Relaxed structures from a DFT study of W on Hf's site in HfS2 (P-3m1)

They can include metastable forms and reference structures, such as a clean host or a free molecule. Learned potentials proposed many of the starting structures, and made any amorphous part.

A periodic cell (Hf17S36W, charge +2), relaxed in r2SCAN+rVV10:
54
Lattice="10.8913 0 0 5.4457 9.4321 0 0 0 11.7602" pbc="T T T"
Hf 10.889 6.286 0.038
Hf 5.447 3.143 0.111
W 0.02 0.021 0.28
S 9.053 5.226 1.422
S 12.726 5.232 1.432
S 10.895 8.399 1.441
S 10.888 1.989 1.496
S 3.606 2.081 1.468
S 7.294 2.079 1.458
S 5.447 5.275 1.45
S 7.161 8.435 1.493
S 14.614 8.43 1.467
S 1.811 1.046 4.436
S 9.082 1.047 4.434
S 5.445 1.053 4.446
S 3.633 4.192 4.448
S 7.258 4.192 4.446
S 10.892 4.181 4.429
S 5.446 7.343 4.437
S 9.066 7.343 4.43
S 12.717 7.342 4.43
Hf 10.89 6.289 5.846
Hf 0.001 0.001 5.891
Hf 3.633 0.002 5.874
Hf 7.258 0.001 5.874
Hf 1.816 3.147 5.875
Hf 5.446 3.144 5.877
Hf 9.075 3.147 5.872
Hf 7.264 6.287 5.874
Hf 14.519 6.286 5.875
S 3.625 2.092 7.307
S 7.266 2.094 7.305
S 10.89 2.099 7.307
S 5.447 5.249 7.307
S 9.086 5.245 7.293
S 12.695 5.247 7.294
S 7.264 8.383 7.308
S 10.892 8.375 7.291
S 14.519 8.385 7.306
S 3.651 4.166 10.345
S 7.24 4.177 10.342
S 1.668 0.957 10.447
S 9.216 0.967 10.437
S 5.439 1.074 10.351
S 10.902 4.164 10.37
S 9.058 7.36 10.372
S 12.727 7.351 10.366
S 5.452 7.494 10.429
Hf 9.048 3.142 11.726
Hf 1.852 3.157 11.748
Hf 3.647 6.268 11.737
Hf 7.245 6.267 11.726
Hf 3.665 0.023 11.756
Hf 7.249 0.021 11.752

A periodic cell (Hf17S36W, atomic moments summing to 1.7 μB), relaxed in r2SCAN+rVV10:
54
Lattice="10.8913 0 0 5.4457 9.4321 0 0 0 11.7602" pbc="T T T"
W 0.006 0.003 0.004
Hf 3.649 6.321 0.037
Hf 7.261 6.293 -0.001
Hf 10.913 6.301 0.013
Hf 12.747 9.427 0.036
S 10.892 2.015 1.411
S 3.615 2.084 1.419
S 7.275 2.102 1.435
S 5.459 5.243 1.435
S 9.078 5.239 1.43
S 12.705 5.226 1.422
S 7.193 8.421 1.41
S 10.882 8.387 1.424
S 14.571 8.412 1.452
S 1.815 1.047 4.442
S 9.075 1.047 4.448
S 5.449 1.052 4.449
S 3.635 4.193 4.449
S 7.259 4.19 4.449
S 10.892 4.189 4.44
S 5.446 7.337 4.448
S 9.074 7.338 4.441
S 12.713 7.339 4.444
Hf 0 0 5.88
Hf 3.632 0.002 5.878
Hf 7.262 0 5.882
Hf 1.817 3.143 5.878
Hf 5.447 3.144 5.888
Hf 9.077 3.142 5.879
Hf 3.633 6.288 5.881
Hf 7.259 6.288 5.88
Hf 10.893 6.289 5.871
S 3.628 2.094 7.316
S 7.264 2.095 7.32
S 10.893 2.096 7.311
S 5.446 5.242 7.321
S 9.079 5.241 7.309
S 12.705 5.239 7.31
S 7.263 8.385 7.31
S 10.89 8.381 7.311
S 14.523 8.384 7.318
S 1.776 1.022 10.311
S 5.465 1.044 10.337
S 3.641 4.207 10.339
S 7.268 4.193 10.329
S 10.887 4.191 10.324
S 9.073 7.33 10.325
S 12.73 7.348 10.34
S 9.154 1.011 10.351
S 5.455 7.418 10.351
Hf 3.601 0.004 11.724
Hf 1.806 3.113 11.721
Hf 5.434 3.131 11.749
Hf 9.085 3.142 11.758

A periodic cell (Hf17S36W, charge -2), relaxed in r2SCAN+rVV10:
54
Lattice="10.8913 0 0 5.4457 9.4321 0 0 0 11.7602" pbc="T T T"
W 0.038 0.036 0.019
Hf 9.09 3.153 0.008
Hf 7.264 6.323 0.014
Hf 10.944 6.345 0.045
Hf 7.373 0.031 0.05
Hf 3.693 6.397 0.058
S 10.862 2.035 1.446
S 3.592 2.1 1.437
S 12.716 5.247 1.419
S 9.087 5.263 1.436
S 10.885 8.422 1.418
S 7.27 2.133 1.453
S 5.46 5.258 1.454
S 7.18 8.407 1.453
S 14.586 8.438 1.504
S 1.813 1.046 4.446
S 9.075 1.044 4.443
S 10.89 4.186 4.436
S 9.076 7.333 4.447
S 12.717 7.336 4.446
S 5.453 1.052 4.452
S 3.636 4.191 4.454
S 7.257 4.184 4.451
S 5.444 7.332 4.454
Hf 3.626 0.002 5.883
Hf 5.444 3.141 5.897
Hf 9.076 3.137 5.878
Hf 12.7 3.142 5.877
Hf 3.632 6.285 5.888
Hf 7.259 6.287 5.888
Hf 10.894 6.284 5.867
Hf 12.71 9.43 5.88
Hf 16.333 9.431 5.884
S 3.615 2.093 7.319
S 7.26 2.093 7.32
S 10.891 2.096 7.314
S 5.442 5.238 7.327
S 9.08 5.239 7.314
S 12.699 5.233 7.313
S 7.26 8.383 7.318
S 10.884 8.374 7.309
S 14.518 8.379 7.32
S 1.781 1.056 10.261
S 9.178 1.067 10.347
S 7.262 4.217 10.348
S 10.886 4.223 10.328
S 9.076 7.349 10.327
S 12.754 7.381 10.347
S 5.487 7.455 10.35
S 5.465 1.056 10.365
S 3.631 4.239 10.364
Hf 3.512 0.016 11.735
Hf 5.4 3.134 11.735
Hf 12.651 3.076 11.728

A periodic cell (Hf17S36W, charge -1, atomic moments summing to 2.5 μB), relaxed in r2SCAN+rVV10:
54
Lattice="10.8913 0 0 5.4457 9.4321 0 0 0 11.7602" pbc="T T T"
W 0.005 0.001 0
Hf 7.323 0.006 -0.001
Hf 12.676 3.097 -0.001
Hf 3.668 6.336 0
Hf 7.237 6.338 0.001
Hf 10.899 6.292 0.036
Hf 9.023 9.426 0.001
S 3.629 2.093 1.428
S 7.269 2.095 1.432
S 10.892 2.054 1.442
S 5.451 5.243 1.432
S 9.077 5.237 1.418
S 12.717 5.238 1.419
S 7.227 8.405 1.444
S 10.897 8.392 1.42
S 14.565 8.408 1.439
S 1.818 1.047 4.449
S 9.076 1.046 4.447
S 5.448 1.05 4.447
S 10.894 4.192 4.446
S 5.446 7.338 4.448
S 9.075 7.339 4.444
S 12.712 7.34 4.442
S 3.635 4.192 4.45
S 7.261 4.191 4.452
Hf 0.001 0 5.88
Hf 3.634 0.002 5.88
Hf 7.261 0 5.88
Hf 1.817 3.141 5.88
Hf 5.446 3.141 5.887
Hf 9.078 3.139 5.88
Hf 3.633 6.29 5.881
Hf 7.26 6.291 5.88
Hf 10.895 6.293 5.873
S 3.63 2.094 7.318
S 7.263 2.094 7.318
S 10.894 2.095 7.312
S 5.446 5.239 7.316
S 9.079 5.241 7.307
S 12.706 5.24 7.309
S 7.264 8.386 7.311
S 10.893 8.384 7.313
S 14.521 8.385 7.311
S 1.781 1.025 10.321
S 5.449 1.04 10.339
S 9.119 1.029 10.317
S 3.628 4.195 10.341
S 7.269 4.196 10.343
S 10.895 4.19 10.326
S 9.078 7.338 10.327
S 12.715 7.339 10.331
S 5.453 7.379 10.318
Hf 5.447 3.14 11.724
Hf 9.109 3.096 11.759

A periodic cell (Hf17S36W, charge +1, atomic moments summing to 0.9 μB), relaxed in r2SCAN+rVV10:
54
Lattice="10.8913 0 0 5.4457 9.4321 0 0 0 11.7602" pbc="T T T"
Hf 5.443 3.127 0.042
Hf 3.65 6.319 0.039
Hf 7.25 6.303 0.037
Hf 10.892 6.297 0.034
Hf 9.073 9.42 0.026
Hf 12.727 9.426 0.015
W 10.923 0.087 0.113
S 3.607 2.097 1.44
S 7.296 2.089 1.442
S 9.074 5.208 1.439
S 12.705 5.21 1.444
S 14.593 8.415 1.445
S 10.894 1.972 1.45
S 5.445 5.245 1.456
S 7.195 8.422 1.462
S 10.899 8.378 1.456
S 1.811 1.045 4.446
S 9.076 1.046 4.448
S 10.891 4.187 4.443
S 9.068 7.338 4.447
S 12.712 7.338 4.445
S 5.446 1.053 4.454
S 3.632 4.193 4.457
S 7.255 4.192 4.457
S 5.444 7.335 4.458
Hf 3.632 0.001 5.884
Hf 1.815 3.145 5.886
Hf 5.444 3.144 5.896
Hf 9.074 3.145 5.885
Hf 7.258 6.287 5.893
Hf 10.891 6.29 5.873
Hf 14.52 6.289 5.89
Hf 12.703 9.429 5.886
Hf 16.335 9.431 5.891
S 3.624 2.091 7.326
S 7.263 2.091 7.325
S 10.89 2.096 7.319
S 5.442 5.243 7.332
S 9.082 5.241 7.318
S 12.699 5.239 7.317
S 7.261 8.387 7.325
S 10.889 8.38 7.316
S 14.519 8.386 7.326
S 3.65 4.19 10.332
S 7.249 4.204 10.327
S 10.895 4.181 10.344
S 1.726 0.981 10.376
S 5.447 1.05 10.361
S 9.173 0.995 10.372
S 9.06 7.337 10.36
S 12.724 7.333 10.355
S 5.449 7.459 10.409
Hf 1.855 3.184 11.712
Hf 9.027 3.158 11.704

A periodic cell (Hf17S36W, charge +2), relaxed in r2SCAN+rVV10:
54
Lattice="10.8913 0 0 5.4457 9.4321 0 0 0 11.7602" pbc="T T T"
Hf 3.598 0.003 0.026
Hf 7.304 6.358 0.045
S 10.896 1.945 1.329
S 3.639 2.116 1.402
S 7.317 2.086 1.379
S 5.448 5.272 1.389
S 9.133 5.252 1.422
S 12.738 5.264 1.377
S 7.213 8.439 1.401
S 10.942 8.364 1.425
S 14.699 8.469 1.359
S 9.079 1.046 4.423
S 1.815 1.054 4.439
S 5.448 1.058 4.442
S 3.635 4.196 4.449
S 7.252 4.191 4.438
S 10.896 4.185 4.427
S 5.443 7.337 4.438
S 9.071 7.34 4.431
S 12.719 7.34 4.431
Hf 0.001 0.001 5.866
Hf 3.633 0.002 5.871
Hf 7.256 0 5.869
Hf 1.818 3.149 5.88
Hf 5.445 3.146 5.89
Hf 9.075 3.152 5.862
Hf 3.63 6.287 5.881
Hf 7.261 6.288 5.874
Hf 10.891 6.292 5.859
S 3.623 2.092 7.321
S 7.271 2.093 7.312
S 10.884 2.093 7.314
S 9.083 5.24 7.301
S 12.701 5.246 7.308
S 5.447 5.25 7.323
S 7.26 8.387 7.31
S 10.895 8.38 7.303
S 14.525 8.396 7.322
S 9.208 1.001 10.226
S 1.756 0.987 10.337
S 5.476 1.048 10.307
S 3.668 4.196 10.267
S 7.301 4.219 10.311
S 10.912 4.171 10.291
S 9.07 7.363 10.313
S 12.754 7.376 10.285
S 5.482 7.484 10.311
W 10.721 0.055 11.612
Hf 1.869 3.157 11.712
Hf 5.495 3.165 11.731
Hf 3.652 6.254 11.693
Hf 10.934 6.303 11.658
Hf 9.086 3.25 11.75
Hf 12.614 9.429 11.757

A periodic cell (Hf17S36W, charge -2), relaxed in r2SCAN+rVV10:
54
Lattice="10.8913 0 0 5.4457 9.4321 0 0 0 11.7602" pbc="T T T"
Hf 7.249 6.298 0.005
Hf 10.946 6.311 0.039
Hf 14.585 6.413 0.026
Hf 12.868 9.425 0.021
S 10.84 1.962 1.376
S 3.593 2.074 1.405
S 7.259 2.093 1.427
S 5.443 5.231 1.427
S 9.066 5.228 1.417
S 12.703 5.201 1.402
S 7.12 8.398 1.376
S 10.864 8.393 1.401
S 14.504 8.363 1.559
S 1.813 1.043 4.436
S 5.447 1.046 4.445
S 9.066 1.039 4.436
S 3.632 4.19 4.445
S 7.251 4.183 4.438
S 10.886 4.184 4.429
S 5.44 7.328 4.441
S 9.071 7.334 4.434
S 12.709 7.335 4.444
Hf 5.44 3.138 5.885
Hf 9.07 3.134 5.865
Hf 12.697 3.137 5.868
Hf 3.629 6.285 5.88
Hf 7.257 6.286 5.873
Hf 10.884 6.281 5.859
Hf 9.069 9.428 5.878
Hf 12.703 9.427 5.877
Hf 16.331 9.428 5.868
S 3.615 2.089 7.31
S 7.256 2.093 7.312
S 10.884 2.091 7.301
S 5.442 5.237 7.314
S 9.071 5.234 7.304
S 12.693 5.232 7.3
S 7.252 8.377 7.307
S 10.879 8.371 7.304
S 14.517 8.38 7.312
S 1.706 0.98 10.313
S 5.449 1.022 10.341
S 9.131 1.057 10.275
S 3.614 4.199 10.338
S 7.249 4.186 10.321
S 10.873 4.197 10.313
S 9.075 7.311 10.317
S 12.724 7.343 10.319
S 5.471 7.387 10.285
Hf 5.399 3.118 11.71
Hf 12.652 3.074 11.697
W 16.14 9.322 11.71
Hf 9.011 9.416 11.708
Hf 9.067 3.119 11.754

A periodic cell (Hf35S72W, charge +2), relaxed in r2SCAN+rVV10:
108
Lattice="10.8913 -6.2881 -5.8801 0 12.5762 -5.8801 10.8913 6.2881 5.8801" pbc="T T T"
W 10.912 6.308 -11.489
S 10.895 -2.138 -7.304
S 9.079 1.033 -7.312
S 12.707 1.032 -7.313
S 7.268 4.196 -7.322
S 10.894 4.196 -7.323
S 14.52 4.195 -7.322
S 5.434 7.346 -7.313
S 9.081 7.336 -7.323
S 12.707 7.335 -7.324
S 16.352 7.347 -7.312
S 3.599 10.505 -7.307
S 7.247 10.488 -7.311
S 10.894 10.475 -7.321
S 14.54 10.486 -7.311
S 18.189 10.504 -7.307
Hf 7.256 0.019 -5.874
Hf 10.892 -0.004 -5.88
Hf 14.531 0.023 -5.876
Hf 9.082 3.145 -5.886
Hf 12.706 3.143 -5.886
Hf 3.644 6.276 -5.874
Hf 7.263 6.293 -5.886
Hf 10.895 6.29 -5.869
Hf 14.525 6.293 -5.885
Hf 18.144 6.282 -5.875
Hf 5.44 9.433 -5.879
Hf 9.074 9.431 -5.886
Hf 12.713 9.43 -5.885
Hf 16.348 9.436 -5.877
Hf 7.285 12.572 -5.876
Hf 14.509 12.571 -5.876
S 9.08 -1.089 -4.458
S 12.706 -1.084 -4.452
S 7.266 2.095 -4.45
S 10.894 2.085 -4.452
S 5.448 5.243 -4.45
S 9.075 5.239 -4.452
S 12.713 5.237 -4.451
S 16.341 5.243 -4.451
S 3.599 8.406 -4.456
S 7.252 8.391 -4.452
S 10.893 8.391 -4.451
S 14.535 8.391 -4.452
S 18.189 8.408 -4.454
S 5.416 11.545 -4.451
S 12.71 11.528 -4.45
S 16.377 11.549 -4.455
S 10.893 -4.296 -4.418
S 14.521 2.094 -4.449
S 9.075 11.528 -4.448
S 1.723 11.582 -4.422
S 20.068 11.584 -4.435
S 18.152 4.177 -1.451
S 12.695 13.631 -1.45
S 9.068 1.05 -1.44
S 12.717 1.048 -1.439
S 5.433 1.058 -1.447
S 16.355 1.058 -1.445
S 3.633 4.175 -1.448
S 7.246 4.183 -1.429
S 10.893 4.19 -1.44
S 14.54 4.184 -1.43
S 5.444 7.327 -1.44
S 9.076 7.338 -1.441
S 12.711 7.338 -1.442
S 16.344 7.329 -1.441
S 7.267 10.489 -1.438
S 10.893 10.497 -1.431
S 14.52 10.489 -1.44
S 9.094 13.632 -1.448
S 1.667 0.962 -1.339
S 20.118 0.967 -1.347
S 10.896 16.935 -1.345
Hf 19.911 3.159 -0.059
Hf 9.094 15.675 -0.051
Hf 12.695 15.667 -0.058
Hf 3.682 0.034 -0.042
Hf 10.894 0.001 -0.014
Hf 18.124 0.039 -0.048
Hf 9.085 3.15 -0.001
Hf 12.702 3.148 -0.002
Hf 1.874 3.171 -0.045
Hf 5.469 3.157 0.029
Hf 16.318 3.156 0.027
Hf 7.271 6.293 -0.002
Hf 10.895 6.29 -0.007
Hf 14.518 6.293 -0.003
Hf 5.449 9.434 -0.014
Hf 9.078 9.425 -0.003
Hf 12.709 9.425 -0.003
Hf 16.339 9.433 -0.015
Hf 10.892 12.553 0.027
S 3.609 2.083 1.432
S 7.259 2.094 1.438
S 10.893 2.093 1.43
S 14.528 2.095 1.437
S 18.179 2.087 1.431
S 5.444 5.239 1.437
S 9.08 5.243 1.431
S 12.709 5.242 1.43
S 16.341 5.24 1.438
S 7.26 8.386 1.43
S 10.894 8.385 1.431
S 14.528 8.387 1.43
S 9.079 11.533 1.437
S 12.708 11.531 1.438
S 10.896 14.701 1.427

A periodic cell (Hf35S72W, atomic moments summing to 1.7 μB), relaxed in r2SCAN+rVV10:
108
Lattice="10.8913 -6.2881 -5.8801 0 12.5762 -5.8801 10.8913 6.2881 5.8801" pbc="T T T"
S 10.883 -2.114 -7.321
S 9.079 1.039 -7.312
S 12.709 1.041 -7.312
S 7.262 4.192 -7.312
S 10.893 4.189 -7.306
S 14.524 4.194 -7.315
S 5.441 7.341 -7.312
S 9.075 7.337 -7.306
S 12.712 7.338 -7.314
S 16.347 7.349 -7.319
S 3.613 10.481 -7.322
S 7.256 10.483 -7.312
S 10.896 10.478 -7.315
S 14.539 10.48 -7.318
S 18.184 10.497 -7.304
Hf 9.089 -3.161 -5.879
Hf 7.268 -0.008 -5.879
Hf 10.902 -0.012 -5.879
Hf 5.448 3.144 -5.88
Hf 9.078 3.137 -5.88
Hf 12.714 3.14 -5.875
Hf 3.627 6.297 -5.879
Hf 7.258 6.291 -5.88
Hf 10.896 6.29 -5.876
Hf 14.537 6.292 -5.882
Hf 5.44 9.445 -5.88
Hf 9.077 9.438 -5.876
Hf 12.719 9.44 -5.882
Hf 16.351 9.438 -5.876
Hf 1.808 9.451 -5.881
Hf 19.992 9.49 -5.846
Hf 18.216 12.566 -5.846
S 10.893 -4.286 -4.461
S 12.704 -1.079 -4.463
S 5.418 11.539 -4.463
S 1.736 11.575 -4.461
S 9.09 -1.08 -4.447
S 7.262 2.085 -4.446
S 10.894 2.087 -4.448
S 14.526 2.089 -4.448
S 5.437 5.245 -4.446
S 9.076 5.238 -4.449
S 12.717 5.243 -4.449
S 16.343 5.242 -4.449
S 3.611 8.41 -4.447
S 7.255 8.389 -4.448
S 10.9 8.39 -4.449
S 14.531 8.388 -4.448
S 18.163 8.395 -4.442
S 9.073 11.533 -4.448
S 12.713 11.53 -4.449
S 16.353 11.528 -4.442
S 20.025 11.56 -4.413
S 1.762 1.016 -1.466
S 5.434 1.048 -1.437
S 9.075 1.046 -1.431
S 12.715 1.044 -1.432
S 16.37 1.038 -1.417
S 20.052 1.002 -1.417
S 3.625 4.181 -1.437
S 7.258 4.189 -1.432
S 10.889 4.187 -1.431
S 14.533 4.188 -1.432
S 18.177 4.167 -1.432
S 5.445 7.335 -1.431
S 9.072 7.334 -1.431
S 12.713 7.338 -1.43
S 16.351 7.332 -1.433
S 7.262 10.488 -1.433
S 10.894 10.489 -1.431
S 14.526 10.492 -1.433
S 9.085 13.656 -1.417
S 12.698 13.656 -1.432
S 10.895 16.863 -1.417
W 0.003 0.001 0.002
Hf 3.572 0.01 -0.034
Hf 7.243 0.004 0.003
Hf 10.894 0 0
Hf 14.545 -0.004 -0.003
Hf 1.796 3.086 -0.034
Hf 5.438 3.139 -0.004
Hf 9.07 3.137 0.002
Hf 12.711 3.139 -0.004
Hf 16.347 3.132 0
Hf 3.627 6.269 0.003
Hf 7.252 6.285 0.002
Hf 10.892 6.287 -0.004
Hf 14.531 6.285 0
Hf 5.449 9.433 0
Hf 9.073 9.437 -0.004
Hf 12.71 9.439 0.001
Hf 7.269 12.596 -0.003
Hf 10.886 12.588 0
S 3.604 2.08 1.423
S 7.25 2.096 1.438
S 10.893 2.097 1.435
S 14.531 2.093 1.432
S 18.176 2.096 1.442
S 5.442 5.229 1.439
S 9.076 5.24 1.434
S 12.713 5.239 1.427
S 16.347 5.235 1.433
S 7.264 8.383 1.436
S 10.894 8.388 1.427
S 14.526 8.385 1.433
S 9.079 11.536 1.432
S 12.708 11.537 1.433
S 10.905 14.69 1.441

A periodic cell (Hf35S72W, charge -1, atomic moments summing to 2.5 μB), relaxed in r2SCAN+rVV10:
108
Lattice="10.8913 -6.2881 -5.8801 0 12.5762 -5.8801 10.8913 6.2881 5.8801" pbc="T T T"
S 10.892 -2.118 -7.319
S 9.084 1.04 -7.31
S 12.702 1.039 -7.31
S 7.264 4.193 -7.311
S 10.893 4.191 -7.306
S 14.521 4.194 -7.309
S 5.443 7.345 -7.31
S 9.077 7.337 -7.306
S 12.71 7.338 -7.305
S 16.343 7.346 -7.31
S 3.612 10.491 -7.32
S 7.252 10.48 -7.31
S 10.893 10.478 -7.31
S 14.534 10.479 -7.31
S 18.172 10.492 -7.32
Hf 9.123 -3.223 -5.879
Hf 7.28 -0.03 -5.881
Hf 10.893 -0.03 -5.869
Hf 5.448 3.144 -5.881
Hf 9.077 3.134 -5.877
Hf 12.708 3.135 -5.876
Hf 3.614 6.318 -5.88
Hf 7.254 6.292 -5.877
Hf 10.893 6.288 -5.876
Hf 14.532 6.293 -5.876
Hf 5.421 9.447 -5.87
Hf 9.07 9.438 -5.877
Hf 12.717 9.438 -5.876
Hf 16.364 9.447 -5.869
Hf 1.771 9.511 -5.88
S 9.082 -1.07 -4.451
S 12.703 -1.07 -4.451
S 7.262 2.089 -4.452
S 14.523 2.089 -4.451
S 5.441 5.244 -4.452
S 16.345 5.244 -4.451
S 3.615 8.399 -4.452
S 18.17 8.401 -4.45
S 5.426 11.536 -4.451
S 9.072 11.532 -4.452
S 12.714 11.532 -4.451
S 16.36 11.536 -4.451
S 10.892 -4.25 -4.423
S 10.892 2.086 -4.447
S 9.075 5.239 -4.447
S 12.711 5.239 -4.446
S 7.253 8.39 -4.448
S 10.893 8.388 -4.447
S 14.532 8.39 -4.446
S 1.766 11.557 -4.423
S 20.018 11.557 -4.423
S 1.766 1.02 -1.456
S 20.018 1.02 -1.456
S 10.892 16.827 -1.456
S 5.425 1.041 -1.428
S 9.072 1.044 -1.429
S 12.715 1.044 -1.429
S 16.36 1.041 -1.429
S 3.615 4.177 -1.428
S 7.253 4.187 -1.433
S 10.893 4.189 -1.433
S 14.533 4.187 -1.434
S 18.17 4.177 -1.429
S 5.441 7.333 -1.428
S 9.074 7.338 -1.433
S 12.711 7.338 -1.434
S 16.345 7.333 -1.43
S 7.262 10.488 -1.428
S 10.893 10.491 -1.433
S 14.524 10.487 -1.43
S 9.082 13.647 -1.428
S 12.703 13.647 -1.429
W 0.001 0 0.001
Hf 3.541 0 0.001
Hf 7.228 0.001 0
Hf 10.893 0 0
Hf 14.558 0 0
Hf 18.244 0 0.001
Hf 1.77 3.065 0.001
Hf 5.422 3.13 -0.01
Hf 9.07 3.138 -0.004
Hf 12.716 3.138 -0.004
Hf 16.364 3.129 -0.011
Hf 3.614 6.258 0.001
Hf 7.253 6.284 -0.003
Hf 10.893 6.288 -0.005
Hf 14.532 6.284 -0.005
Hf 5.447 9.433 0.001
Hf 9.077 9.443 -0.003
Hf 12.709 9.442 -0.004
Hf 7.279 12.607 0.001
Hf 10.893 12.606 -0.011
Hf 9.123 15.8 0.001
S 3.613 2.085 1.441
S 7.253 2.097 1.431
S 10.893 2.098 1.43
S 14.534 2.096 1.43
S 18.173 2.085 1.441
S 5.443 5.231 1.431
S 9.076 5.239 1.425
S 12.71 5.239 1.425
S 16.343 5.231 1.429
S 7.264 8.383 1.43
S 10.893 8.386 1.425
S 14.522 8.384 1.43
S 9.083 11.538 1.43
S 12.702 11.537 1.43
S 10.892 14.695 1.44

A periodic cell (Hf35S72W, charge +1, atomic moments summing to 0.9 μB), relaxed in r2SCAN+rVV10:
108
Lattice="10.8913 -6.2881 -5.8801 0 12.5762 -5.8801 10.8913 6.2881 5.8801" pbc="T T T"
W 10.902 6.354 -11.691
S 10.891 -2.118 -7.328
S 9.08 1.043 -7.315
S 12.712 1.043 -7.315
S 7.264 4.197 -7.319
S 10.891 4.196 -7.315
S 14.522 4.198 -7.317
S 9.081 7.341 -7.322
S 12.705 7.341 -7.322
S 5.443 7.353 -7.316
S 16.346 7.354 -7.316
S 3.601 10.5 -7.308
S 7.255 10.49 -7.316
S 10.894 10.483 -7.32
S 14.534 10.486 -7.317
S 18.185 10.502 -7.311
Hf 7.259 0.018 -5.875
Hf 10.894 -0.002 -5.892
Hf 14.529 0.013 -5.876
Hf 9.08 3.151 -5.884
Hf 12.703 3.15 -5.885
Hf 3.633 6.301 -5.884
Hf 7.263 6.296 -5.888
Hf 10.893 6.294 -5.876
Hf 14.525 6.299 -5.887
Hf 1.809 9.447 -5.87
Hf 5.445 9.446 -5.882
Hf 9.078 9.439 -5.882
Hf 12.711 9.439 -5.882
Hf 16.346 9.447 -5.881
Hf 19.974 9.455 -5.865
S 10.892 -4.309 -4.476
S 9.09 -1.089 -4.466
S 12.697 -1.086 -4.459
S 10.892 2.082 -4.454
S 14.52 2.091 -4.451
S 12.713 5.245 -4.452
S 5.445 5.25 -4.454
S 16.343 5.251 -4.456
S 7.256 8.393 -4.454
S 14.533 8.396 -4.453
S 9.072 11.535 -4.455
S 12.713 11.535 -4.455
S 7.265 2.093 -4.448
S 9.074 5.244 -4.45
S 3.617 8.412 -4.446
S 10.894 8.391 -4.45
S 18.169 8.411 -4.443
S 5.429 11.541 -4.447
S 16.362 11.542 -4.447
S 1.737 11.579 -4.443
S 20.052 11.58 -4.442
S 3.635 4.18 -1.459
S 18.153 4.186 -1.459
S 1.727 1.001 -1.413
S 16.365 1.048 -1.429
S 20.063 0.998 -1.416
S 5.424 1.051 -1.43
S 9.071 1.053 -1.436
S 12.716 1.051 -1.434
S 7.254 4.191 -1.434
S 10.892 4.197 -1.438
S 14.533 4.191 -1.431
S 5.441 7.33 -1.434
S 9.073 7.343 -1.439
S 12.711 7.343 -1.439
S 16.346 7.333 -1.435
S 7.265 10.497 -1.437
S 10.895 10.505 -1.437
S 14.523 10.496 -1.438
S 9.088 13.669 -1.43
S 12.699 13.666 -1.431
S 10.892 16.92 -1.373
Hf 1.861 3.17 -0.06
Hf 19.922 3.16 -0.067
Hf 3.611 0.005 0.005
Hf 7.253 0.006 -0.005
Hf 10.893 0.006 -0.006
Hf 14.536 0.001 -0.005
Hf 18.183 0.005 0.004
Hf 5.463 3.14 0.008
Hf 9.081 3.148 -0.004
Hf 12.703 3.148 -0.005
Hf 16.328 3.14 0.007
Hf 7.267 6.291 0
Hf 10.892 6.298 -0.009
Hf 14.52 6.294 0
Hf 5.452 9.442 -0.008
Hf 9.083 9.441 -0.008
Hf 12.706 9.44 -0.008
Hf 16.336 9.442 -0.007
Hf 7.266 12.594 -0.005
Hf 10.891 12.593 0.003
S 3.6 2.102 1.424
S 7.257 2.101 1.436
S 10.893 2.103 1.433
S 14.531 2.1 1.432
S 18.187 2.099 1.426
S 5.444 5.239 1.431
S 9.082 5.245 1.432
S 12.705 5.247 1.43
S 16.345 5.241 1.429
S 7.266 8.391 1.427
S 10.894 8.393 1.426
S 14.523 8.393 1.428
S 9.079 11.543 1.428
S 12.708 11.543 1.426
S 10.891 14.699 1.442
